Trigonal In4AlP3As2 from first principles

In4AlP3As2 was modelled from In4GaP3As2 (R3m; itself made from InP by substitution) by replacing Ga by Al.

The geometry is from PBEsol (VASP, 520 eV cutoff) under symmetry constraints. Values from the machine-learned potential PET-OMat-S follow a separate relaxation.

Computing times, on virtual CPUs of a shared server
Method | k-points | One run
PBEsol (VASP) | 8×8×8 | 2.1 min on 6 CPUs
PET-OMat-S | n/a | under 1 s on 1 CPU
One run is the wall time to compute the 10-atom cell from scratch, at fixed geometry with those k-points, plus any analysis of its bands, orbitals and charges, which differs between methods.

The formation energy's elemental references include orthorhombic P.

The crystal is trigonal (R3m). Its primitive cell in POSCAR format:
In4AlP3As2
1.0
-4.1535 0 0
-2.0767 3.597 0
2.0767 -1.199 -17.0119
P Al As In
3 1 2 4
Direct
0.9475 0.9475 0.8426
0.1514 0.1514 0.4543
0.3479 0.3479 0.0437
0.6015 0.6015 0.8045
0.5535 0.5535 0.6606
0.75 0.75 0.2501
0.9978 0.9978 0.9934
0.2012 0.2012 0.6035
0.8015 0.8015 0.4044
0.3977 0.3977 0.193

Al has 1 As at 2.45 and 3 P at 2.48 Å.

At 0 K, PET-OMat-S finds no imaginary vibration in a supercell of 40 atoms.

Property | Method and value
Band gap (eV) | PBEsol gives 0.35
Formation energy (eV/atom) | PBEsol gives −0.236, PET-OMat-S gives −0.267
Volume per atom (Å³) | PBEsol gives 25.42, PET-OMat-S gives 26.46
Bulk modulus (GPa) | PET-OMat-S gives 57

In PBEsol the gap is direct; the conduction edge is mainly In s and P s.